Relaxed structures: Zr8Bi

Films of Zr8Bi with (001) faces were cut to different thicknesses. Each has the bulk's composition, and bare surfaces. The in-plane lattice was held at the bulk's, and all atoms relaxed.

The (001) surface of Zr8Bi (I4/mmm), 4.2 Å film, relaxed in r2SCAN:
18
Lattice="9.9107 0 0 0 9.9107 0 0 0 15.1009" pbc="T T F"
Bi 4.955 4.955 6.103
Zr 4.955 1.59 6.469
Zr 1.59 4.955 6.469
Zr 8.321 4.955 6.469
Zr 4.955 8.321 6.469
Zr 1.591 1.591 6.792
Zr 8.32 1.591 6.792
Zr 1.591 8.32 6.792
Zr 8.32 8.32 6.792
Zr 3.364 3.364 8.309
Zr 6.546 3.364 8.309
Zr 3.364 6.546 8.309
Zr 6.546 6.546 8.309
Zr 3.365 0 8.632
Zr 6.545 0 8.632
Zr 0 3.365 8.632
Zr 0 6.545 8.632
Bi 0 0 8.998

The (001) surface of Zr8Bi (I4/mmm), 4.2 Å film, relaxed in PBEsol:
18
Lattice="9.7894 0 0 0 9.7894 0 0 0 15.1009" pbc="T T F"
Bi 4.895 4.895 6.126
Zr 4.895 1.564 6.483
Zr 1.564 4.895 6.483
Zr 8.225 4.895 6.483
Zr 4.895 8.225 6.483
Zr 1.574 1.574 6.788
Zr 8.215 1.574 6.788
Zr 1.574 8.215 6.788
Zr 8.215 8.215 6.788
Zr 3.32 3.32 8.313
Zr 6.469 3.32 8.313
Zr 3.32 6.469 8.313
Zr 6.469 6.469 8.313
Zr 3.33 0 8.618
Zr 6.459 0 8.618
Zr 0 3.33 8.618
Zr 0 6.459 8.618
Bi 0 0 8.975

The (001) surface of Zr8Bi (I4/mmm), 6.3 Å film, relaxed in r2SCAN:
27
Lattice="9.9107 0 0 0 9.9107 0 0 0 17.2018" pbc="T T F"
Bi 4.955 4.955 6.32
Zr 1.604 1.604 6.574
Zr 4.955 1.636 6.615
Zr 8.307 1.604 6.574
Zr 1.636 4.955 6.615
Zr 8.274 4.955 6.615
Zr 1.604 8.307 6.574
Zr 4.955 8.274 6.615
Zr 8.307 8.307 6.574
Bi 0 0 8.601
Zr 3.229 0 8.601
Zr 6.681 0 8.601
Zr 0 3.229 8.601
Zr 3.251 3.251 8.601
Zr 6.66 3.251 8.601
Zr 0 6.681 8.601
Zr 3.251 6.66 8.601
Zr 6.66 6.66 8.601
Zr 1.604 1.604 10.628
Zr 4.955 1.636 10.587
Zr 8.307 1.604 10.628
Zr 1.636 4.955 10.587
Zr 8.274 4.955 10.587
Zr 1.604 8.307 10.628
Zr 4.955 8.274 10.587
Zr 8.307 8.307 10.628
Bi 4.955 4.955 10.882

The (001) surface of Zr8Bi (I4/mmm), 6.3 Å film, relaxed in PBEsol:
27
Lattice="9.7894 0 0 0 9.7894 0 0 0 17.2018" pbc="T T F"
Bi 4.895 4.895 6.323
Zr 1.594 1.594 6.596
Zr 8.195 1.594 6.596
Zr 1.594 8.195 6.596
Zr 8.195 8.195 6.596
Zr 4.895 1.608 6.662
Zr 1.608 4.895 6.662
Zr 8.182 4.895 6.662
Zr 4.895 8.182 6.662
Bi 0 0 8.601
Zr 3.185 0 8.601
Zr 6.604 0 8.601
Zr 0 3.185 8.601
Zr 3.246 3.246 8.601
Zr 6.544 3.246 8.601
Zr 3.246 6.544 8.601
Zr 6.544 6.544 8.601
Zr 0 6.604 8.601
Zr 4.895 1.608 10.54
Zr 1.608 4.895 10.54
Zr 8.182 4.895 10.54
Zr 4.895 8.182 10.54
Zr 1.594 1.594 10.605
Zr 8.195 1.594 10.605
Zr 1.594 8.195 10.605
Zr 8.195 8.195 10.605
Bi 4.895 4.895 10.879

The (001) surface of Zr8Bi (I4/mmm), 8.4 Å film, relaxed in r2SCAN:
36
Lattice="9.9107 0 0 0 9.9107 0 0 0 19.3026" pbc="T T F"
Bi 4.955 4.955 6.227
Zr 1.579 1.579 6.621
Zr 4.955 1.637 6.557
Zr 8.331 1.579 6.621
Zr 1.637 4.955 6.557
Zr 8.274 4.955 6.557
Zr 1.579 8.331 6.621
Zr 4.955 8.274 6.557
Zr 8.331 8.331 6.621
Zr 3.237 3.237 8.494
Zr 6.673 3.237 8.494
Zr 3.237 6.673 8.494
Zr 6.673 6.673 8.494
Zr 3.27 0 8.61
Zr 6.641 0 8.61
Zr 0 3.27 8.61
Zr 0 6.641 8.61
Bi 0 0 8.777
Bi 4.955 4.955 10.525
Zr 4.955 1.685 10.693
Zr 1.685 4.955 10.693
Zr 8.225 4.955 10.693
Zr 4.955 8.225 10.693
Zr 1.718 1.718 10.809
Zr 8.193 1.718 10.809
Zr 1.718 8.193 10.809
Zr 8.193 8.193 10.809
Zr 3.319 0 12.745
Zr 6.592 0 12.745
Zr 0 3.319 12.745
Zr 3.376 3.376 12.681
Zr 6.535 3.376 12.681
Zr 3.376 6.535 12.681
Zr 6.535 6.535 12.681
Zr 0 6.592 12.745
Bi 0 0 13.075

The (001) surface of Zr8Bi (I4/mmm), 8.4 Å film, relaxed in PBEsol:
36
Lattice="9.7894 0 0 0 9.7894 0 0 0 19.3026" pbc="T T F"
Bi 4.895 4.895 6.264
Zr 1.569 1.569 6.649
Zr 4.895 1.589 6.639
Zr 8.221 1.569 6.649
Zr 1.589 4.895 6.639
Zr 8.201 4.895 6.639
Zr 1.569 8.221 6.649
Zr 4.895 8.201 6.639
Zr 8.221 8.221 6.649
Zr 3.218 3.218 8.508
Zr 6.572 3.218 8.508
Zr 3.218 6.572 8.508
Zr 6.572 6.572 8.508
Zr 3.204 0 8.647
Zr 6.585 0 8.647
Zr 0 3.204 8.647
Zr 0 6.585 8.647
Bi 0 0 8.761
Bi 4.895 4.895 10.542
Zr 4.895 1.69 10.656
Zr 1.69 4.895 10.656
Zr 8.099 4.895 10.656
Zr 4.895 8.099 10.656
Zr 1.677 1.677 10.795
Zr 8.113 1.677 10.795
Zr 1.677 8.113 10.795
Zr 8.113 8.113 10.795
Zr 3.306 0 12.664
Zr 6.483 0 12.664
Zr 0 3.306 12.664
Zr 3.326 3.326 12.654
Zr 6.463 3.326 12.654
Zr 0 6.483 12.664
Zr 3.326 6.463 12.654
Zr 6.463 6.463 12.654
Bi 0 0 13.039
